Relaxed structures: Fe2Co2Al3Si

A uniaxial stress strained Fe2Co2Al3Si along [001]. Positive strain is tensile. Indices refer to the conventional cell of the ordered crystal (P4/mmm). The atoms and the rest of the lattice relaxed, so that the only stress is the imposed one.

Fe2Co2Al3Si (P4/mmm), spin-polarized, relaxed in PBEsol (VASP):
{"group": "P4/mmm", "cell": {"a": 2.815, "c": 11.232}, "sites": [["Al", "1c", 0.5, 0.5, 0], ["Al", "2h", 0.5, 0.5, 0.2503], ["Co", "2g", 0, 0, 0.3862], ["Fe", "2g", 0, 0, 0.1278], ["Si", "1d", 0.5, 0.5, 0.5]]}

Fe2Co2Al3Si (P4/mmm), -1% uniaxial strain along [001], spin-polarized, relaxed in PBEsol (VASP):
{"group": "P4/mmm", "cell": {"a": 2.823, "c": 11.12}, "sites": [["Al", "1c", 0.5, 0.5, 0], ["Al", "2h", 0.5, 0.5, 0.2502], ["Co", "2g", 0, 0, 0.3858], ["Fe", "2g", 0, 0, 0.1276], ["Si", "1d", 0.5, 0.5, 0.5]]}

Fe2Co2Al3Si (P4/mmm), +1% uniaxial strain along [001], spin-polarized, relaxed in PBEsol (VASP):
{"group": "P4/mmm", "cell": {"a": 2.804, "c": 11.344}, "sites": [["Al", "1c", 0.5, 0.5, 0], ["Al", "2h", 0.5, 0.5, 0.25], ["Co", "2g", 0, 0, 0.3866], ["Fe", "2g", 0, 0, 0.1282], ["Si", "1d", 0.5, 0.5, 0.5]]}

Fe2Co2Al3Si (P4/mmm), +2% uniaxial strain along [001], spin-polarized, relaxed in PBEsol (VASP):
{"group": "P4/mmm", "cell": {"a": 2.798, "c": 11.457}, "sites": [["Al", "1c", 0.5, 0.5, 0], ["Al", "2h", 0.5, 0.5, 0.2507], ["Co", "2g", 0, 0, 0.387], ["Fe", "2g", 0, 0, 0.128], ["Si", "1d", 0.5, 0.5, 0.5]]}

Fe2Co2Al3Si (P4/mmm), +2% uniaxial strain along [001], other dimensions held, spin-polarized, relaxed in PBEsol (VASP):
{"group": "P4/mmm", "cell": {"a": 2.815, "c": 11.457}, "sites": [["Al", "1c", 0.5, 0.5, 0], ["Al", "2h", 0.5, 0.5, 0.2507], ["Co", "2g", 0, 0, 0.3871], ["Fe", "2g", 0, 0, 0.128], ["Si", "1d", 0.5, 0.5, 0.5]]}
